Relaxed structures: SbRh3

Biaxial strain was applied to SbRh3 in the (001) plane. Positive strain is tensile. The atoms and the rest of the lattice relaxed, so that the only stress is the imposed one.

SbRh3 (Pm-3m), relaxed in PBEsol+SOC (our DFT code):
{"group": "Pm-3m", "cell": {"a": 3.906}, "sites": [["Rh", "3c", 0, 0.5, 0.5], ["Sb", "1a", 0, 0, 0]]}

SbRh3 (Pm-3m), relaxed in OFR2 (VASP):
{"group": "Pm-3m", "cell": {"a": 3.91}, "sites": [["Rh", "3c", 0, 0.5, 0.5], ["Sb", "1a", 0, 0, 0]]}

SbRh3 (Pm-3m), relaxed in LDA (SIESTA):
{"group": "Pm-3m", "cell": {"a": 3.895}, "sites": [["Rh", "3c", 0, 0.5, 0.5], ["Sb", "1a", 0, 0, 0]]}

SbRh3 (Pm-3m), -2.4% biaxial strain in the (001) plane, relaxed in r2SCAN (our DFT code):
{"group": "P4/mmm", "cell": {"a": 3.832, "c": 4.02}, "sites": [["Rh", "1c", 0.5, 0.5, 0], ["Rh", "2e", 0, 0.5, 0.5], ["Sb", "1a", 0, 0, 0]]}

SbRh3 (Pm-3m), -2.4% biaxial strain in the (001) plane, relaxed in PBEsol (VASP):
{"group": "P4/mmm", "cell": {"a": 3.811, "c": 4.006}, "sites": [["Rh", "1c", 0.5, 0.5, 0], ["Rh", "2e", 0, 0.5, 0.5], ["Sb", "1a", 0, 0, 0]]}

SbRh3 (Pm-3m), -2.4% biaxial strain in the (001) plane, relaxed in PBEsol+SOC (our DFT code):
{"group": "P4/mmm", "cell": {"a": 3.812, "c": 4.009}, "sites": [["Rh", "1c", 0.5, 0.5, 0], ["Rh", "2e", 0, 0.5, 0.5], ["Sb", "1a", 0, 0, 0]]}

SbRh3 (Pm-3m), -2.4% biaxial strain in the (001) plane, relaxed in OFR2 (VASP):
{"group": "P4/mmm", "cell": {"a": 3.817, "c": 4.009}, "sites": [["Rh", "1c", 0.5, 0.5, 0], ["Rh", "2e", 0, 0.5, 0.5], ["Sb", "1a", 0, 0, 0]]}

SbRh3 (Pm-3m), -2.4% biaxial strain in the (001) plane, relaxed in SCAN (VASP):
{"group": "P4/mmm", "cell": {"a": 3.82, "c": 4.002}, "sites": [["Rh", "1c", 0.5, 0.5, 0], ["Rh", "2e", 0, 0.5, 0.5], ["Sb", "1a", 0, 0, 0]]}

SbRh3 (Pm-3m), -2.4% biaxial strain in the (001) plane, relaxed in HSE06 (our DFT code):
{"group": "P4/mmm", "cell": {"a": 3.809, "c": 3.987}, "sites": [["Rh", "1c", 0.5, 0.5, 0], ["Rh", "2e", 0, 0.5, 0.5], ["Sb", "1a", 0, 0, 0]]}

SbRh3 (Pm-3m), -2.4% biaxial strain in the (001) plane, relaxed in HISS (our DFT code):
{"group": "P4/mmm", "cell": {"a": 3.794, "c": 3.973}, "sites": [["Rh", "1c", 0.5, 0.5, 0], ["Rh", "2e", 0, 0.5, 0.5], ["Sb", "1a", 0, 0, 0]]}

SbRh3 (Pm-3m), -2.4% biaxial strain in the (001) plane, relaxed in LDA (SIESTA):
{"group": "P4/mmm", "cell": {"a": 3.802, "c": 3.998}, "sites": [["Rh", "1c", 0.5, 0.5, 0], ["Rh", "2e", 0, 0.5, 0.5], ["Sb", "1a", 0, 0, 0]]}

SbRh3 (Pm-3m), -1.2% biaxial strain in the (001) plane, relaxed in r2SCAN (our DFT code):
{"group": "P4/mmm", "cell": {"a": 3.879, "c": 3.971}, "sites": [["Rh", "1c", 0.5, 0.5, 0], ["Rh", "2e", 0, 0.5, 0.5], ["Sb", "1a", 0, 0, 0]]}

SbRh3 (Pm-3m), -1.2% biaxial strain in the (001) plane, relaxed in PBEsol (VASP):
{"group": "P4/mmm", "cell": {"a": 3.858, "c": 3.955}, "sites": [["Rh", "1c", 0.5, 0.5, 0], ["Rh", "2e", 0, 0.5, 0.5], ["Sb", "1a", 0, 0, 0]]}

SbRh3 (Pm-3m), -1.2% biaxial strain in the (001) plane, relaxed in PBEsol+SOC (our DFT code):
{"group": "P4/mmm", "cell": {"a": 3.859, "c": 3.958}, "sites": [["Rh", "1c", 0.5, 0.5, 0], ["Rh", "2e", 0, 0.5, 0.5], ["Sb", "1a", 0, 0, 0]]}

SbRh3 (Pm-3m), -1.2% biaxial strain in the (001) plane, relaxed in OFR2 (VASP):
{"group": "P4/mmm", "cell": {"a": 3.863, "c": 3.958}, "sites": [["Rh", "1c", 0.5, 0.5, 0], ["Rh", "2e", 0, 0.5, 0.5], ["Sb", "1a", 0, 0, 0]]}

SbRh3 (Pm-3m), -1.2% biaxial strain in the (001) plane, relaxed in SCAN (VASP):
{"group": "P4/mmm", "cell": {"a": 3.867, "c": 3.956}, "sites": [["Rh", "1c", 0.5, 0.5, 0], ["Rh", "2e", 0, 0.5, 0.5], ["Sb", "1a", 0, 0, 0]]}

SbRh3 (Pm-3m), -1.2% biaxial strain in the (001) plane, relaxed in HSE06 (our DFT code):
{"group": "P4/mmm", "cell": {"a": 3.856, "c": 3.945}, "sites": [["Rh", "1c", 0.5, 0.5, 0], ["Rh", "2e", 0, 0.5, 0.5], ["Sb", "1a", 0, 0, 0]]}

SbRh3 (Pm-3m), -1.2% biaxial strain in the (001) plane, relaxed in HISS (our DFT code):
{"group": "P4/mmm", "cell": {"a": 3.841, "c": 3.93}, "sites": [["Rh", "1c", 0.5, 0.5, 0], ["Rh", "2e", 0, 0.5, 0.5], ["Sb", "1a", 0, 0, 0]]}

SbRh3 (Pm-3m), -1.2% biaxial strain in the (001) plane, relaxed in LDA (SIESTA):
{"group": "P4/mmm", "cell": {"a": 3.848, "c": 3.946}, "sites": [["Rh", "1c", 0.5, 0.5, 0], ["Rh", "2e", 0, 0.5, 0.5], ["Sb", "1a", 0, 0, 0]]}

SbRh3 (Pm-3m), +1.2% biaxial strain in the (001) plane, relaxed in r2SCAN (our DFT code):
{"group": "P4/mmm", "cell": {"a": 3.973, "c": 3.882}, "sites": [["Rh", "1c", 0.5, 0.5, 0], ["Rh", "2e", 0, 0.5, 0.5], ["Sb", "1a", 0, 0, 0]]}

SbRh3 (Pm-3m), +1.2% biaxial strain in the (001) plane, relaxed in PBEsol (VASP):
{"group": "P4/mmm", "cell": {"a": 3.952, "c": 3.858}, "sites": [["Rh", "1c", 0.5, 0.5, 0], ["Rh", "2e", 0, 0.5, 0.5], ["Sb", "1a", 0, 0, 0]]}

SbRh3 (Pm-3m), +1.2% biaxial strain in the (001) plane, relaxed in PBEsol+SOC (our DFT code):
{"group": "P4/mmm", "cell": {"a": 3.953, "c": 3.857}, "sites": [["Rh", "1c", 0.5, 0.5, 0], ["Rh", "2e", 0, 0.5, 0.5], ["Sb", "1a", 0, 0, 0]]}

SbRh3 (Pm-3m), +1.2% biaxial strain in the (001) plane, relaxed in OFR2 (VASP):
{"group": "P4/mmm", "cell": {"a": 3.957, "c": 3.865}, "sites": [["Rh", "1c", 0.5, 0.5, 0], ["Rh", "2e", 0, 0.5, 0.5], ["Sb", "1a", 0, 0, 0]]}

SbRh3 (Pm-3m), +1.2% biaxial strain in the (001) plane, relaxed in SCAN (VASP):
{"group": "P4/mmm", "cell": {"a": 3.961, "c": 3.864}, "sites": [["Rh", "1c", 0.5, 0.5, 0], ["Rh", "2e", 0, 0.5, 0.5], ["Sb", "1a", 0, 0, 0]]}

SbRh3 (Pm-3m), +1.2% biaxial strain in the (001) plane, relaxed in HSE06 (our DFT code):
{"group": "P4/mmm", "cell": {"a": 3.95, "c": 3.862}, "sites": [["Rh", "1c", 0.5, 0.5, 0], ["Rh", "2e", 0, 0.5, 0.5], ["Sb", "1a", 0, 0, 0]]}

SbRh3 (Pm-3m), +1.2% biaxial strain in the (001) plane, relaxed in HISS (our DFT code):
{"group": "P4/mmm", "cell": {"a": 3.934, "c": 3.846}, "sites": [["Rh", "1c", 0.5, 0.5, 0], ["Rh", "2e", 0, 0.5, 0.5], ["Sb", "1a", 0, 0, 0]]}

SbRh3 (Pm-3m), +1.2% biaxial strain in the (001) plane, relaxed in LDA (SIESTA):
{"group": "P4/mmm", "cell": {"a": 3.942, "c": 3.846}, "sites": [["Rh", "1c", 0.5, 0.5, 0], ["Rh", "2e", 0, 0.5, 0.5], ["Sb", "1a", 0, 0, 0]]}

SbRh3 (Pm-3m), +2.4% biaxial strain in the (001) plane, relaxed in r2SCAN (our DFT code):
{"group": "P4/mmm", "cell": {"a": 4.02, "c": 3.838}, "sites": [["Rh", "1c", 0.5, 0.5, 0], ["Rh", "2e", 0, 0.5, 0.5], ["Sb", "1a", 0, 0, 0]]}

SbRh3 (Pm-3m), +2.4% biaxial strain in the (001) plane, relaxed in PBEsol (VASP):
{"group": "P4/mmm", "cell": {"a": 3.999, "c": 3.813}, "sites": [["Rh", "1c", 0.5, 0.5, 0], ["Rh", "2e", 0, 0.5, 0.5], ["Sb", "1a", 0, 0, 0]]}

SbRh3 (Pm-3m), +2.4% biaxial strain in the (001) plane, relaxed in PBEsol+SOC (our DFT code):
{"group": "P4/mmm", "cell": {"a": 4.0, "c": 3.812}, "sites": [["Rh", "1c", 0.5, 0.5, 0], ["Rh", "2e", 0, 0.5, 0.5], ["Sb", "1a", 0, 0, 0]]}

SbRh3 (Pm-3m), +2.4% biaxial strain in the (001) plane, relaxed in OFR2 (VASP):
{"group": "P4/mmm", "cell": {"a": 4.004, "c": 3.821}, "sites": [["Rh", "1c", 0.5, 0.5, 0], ["Rh", "2e", 0, 0.5, 0.5], ["Sb", "1a", 0, 0, 0]]}

SbRh3 (Pm-3m), +2.4% biaxial strain in the (001) plane, relaxed in SCAN (VASP):
{"group": "P4/mmm", "cell": {"a": 4.008, "c": 3.82}, "sites": [["Rh", "1c", 0.5, 0.5, 0], ["Rh", "2e", 0, 0.5, 0.5], ["Sb", "1a", 0, 0, 0]]}

SbRh3 (Pm-3m), +2.4% biaxial strain in the (001) plane, relaxed in HSE06 (our DFT code):
{"group": "P4/mmm", "cell": {"a": 3.997, "c": 3.822}, "sites": [["Rh", "1c", 0.5, 0.5, 0], ["Rh", "2e", 0, 0.5, 0.5], ["Sb", "1a", 0, 0, 0]]}

SbRh3 (Pm-3m), +2.4% biaxial strain in the (001) plane, relaxed in HISS (our DFT code):
{"group": "P4/mmm", "cell": {"a": 3.981, "c": 3.806}, "sites": [["Rh", "1c", 0.5, 0.5, 0], ["Rh", "2e", 0, 0.5, 0.5], ["Sb", "1a", 0, 0, 0]]}

SbRh3 (Pm-3m), +2.4% biaxial strain in the (001) plane, relaxed in LDA (SIESTA):
{"group": "P4/mmm", "cell": {"a": 3.989, "c": 3.8}, "sites": [["Rh", "1c", 0.5, 0.5, 0], ["Rh", "2e", 0, 0.5, 0.5], ["Sb", "1a", 0, 0, 0]]}

SbRh3 (Pm-3m), +2.4% biaxial strain in the (001) plane, other dimensions held, relaxed in r2SCAN (our DFT code):
{"group": "P4/mmm", "cell": {"a": 4.02, "c": 3.926}, "sites": [["Rh", "1c", 0.5, 0.5, 0], ["Rh", "2e", 0, 0.5, 0.5], ["Sb", "1a", 0, 0, 0]]}

SbRh3 (Pm-3m), +2.4% biaxial strain in the (001) plane, other dimensions held, relaxed in PBEsol (VASP):
{"group": "P4/mmm", "cell": {"a": 3.999, "c": 3.905}, "sites": [["Rh", "1c", 0.5, 0.5, 0], ["Rh", "2e", 0, 0.5, 0.5], ["Sb", "1a", 0, 0, 0]]}

SbRh3 (Pm-3m), +2.4% biaxial strain in the (001) plane, other dimensions held, relaxed in PBEsol+SOC (our DFT code):
{"group": "P4/mmm", "cell": {"a": 4.0, "c": 3.906}, "sites": [["Rh", "1c", 0.5, 0.5, 0], ["Rh", "2e", 0, 0.5, 0.5], ["Sb", "1a", 0, 0, 0]]}

SbRh3 (Pm-3m), +2.4% biaxial strain in the (001) plane, other dimensions held, relaxed in OFR2 (VASP):
{"group": "P4/mmm", "cell": {"a": 4.004, "c": 3.91}, "sites": [["Rh", "1c", 0.5, 0.5, 0], ["Rh", "2e", 0, 0.5, 0.5], ["Sb", "1a", 0, 0, 0]]}

SbRh3 (Pm-3m), +2.4% biaxial strain in the (001) plane, other dimensions held, relaxed in SCAN (VASP):
{"group": "P4/mmm", "cell": {"a": 4.008, "c": 3.914}, "sites": [["Rh", "1c", 0.5, 0.5, 0], ["Rh", "2e", 0, 0.5, 0.5], ["Sb", "1a", 0, 0, 0]]}

SbRh3 (Pm-3m), +2.4% biaxial strain in the (001) plane, other dimensions held, relaxed in HSE06 (our DFT code):
{"group": "P4/mmm", "cell": {"a": 3.997, "c": 3.903}, "sites": [["Rh", "1c", 0.5, 0.5, 0], ["Rh", "2e", 0, 0.5, 0.5], ["Sb", "1a", 0, 0, 0]]}

SbRh3 (Pm-3m), +2.4% biaxial strain in the (001) plane, other dimensions held, relaxed in HISS (our DFT code):
{"group": "P4/mmm", "cell": {"a": 3.981, "c": 3.888}, "sites": [["Rh", "1c", 0.5, 0.5, 0], ["Rh", "2e", 0, 0.5, 0.5], ["Sb", "1a", 0, 0, 0]]}

SbRh3 (Pm-3m), +2.4% biaxial strain in the (001) plane, other dimensions held, relaxed in LDA (SIESTA):
{"group": "P4/mmm", "cell": {"a": 3.989, "c": 3.895}, "sites": [["Rh", "1c", 0.5, 0.5, 0], ["Rh", "2e", 0, 0.5, 0.5], ["Sb", "1a", 0, 0, 0]]}
